Relaxed structures: ZnS

The crystal structure of ZnS was changed from zinc blende to NiAs type, wurtzite, rocksalt or P3121. The composition was held, and the atoms and the lattice relaxed within each structure's symmetry.

ZnS (P63/mmc), unstable to distortion according to a learned potential, relaxed in r2SCAN+D3(BJ) (GPAW):
{"group": "P6_3/mmc", "cell": {"a": 3.568, "c": 5.848}, "sites": [["S", "2c", "1/3", "2/3", 0.25], ["Zn", "2a", 0, 0, 0]]}

ZnS (P6422), relaxed in PBEsol (VASP):
{"group": "P6_422", "cell": {"a": 3.743, "c": 8.586}, "sites": [["S", "3c", 0, 0.5, "1/3"], ["Zn", "3d", 0, 0.5, "5/6"]]}

ZnS (P6422), relaxed in PBE (Quantum ESPRESSO):
{"group": "P6_422", "cell": {"a": 3.797, "c": 8.726}, "sites": [["S", "3c", 0, 0.5, "1/3"], ["Zn", "3d", 0, 0.5, "5/6"]]}

ZnS (P6422), relaxed in r2SCAN+D3(BJ) (GPAW):
{"group": "P6_422", "cell": {"a": 3.733, "c": 8.631}, "sites": [["S", "3c", 0, 0.5, "1/3"], ["Zn", "3d", 0, 0.5, "5/6"]]}
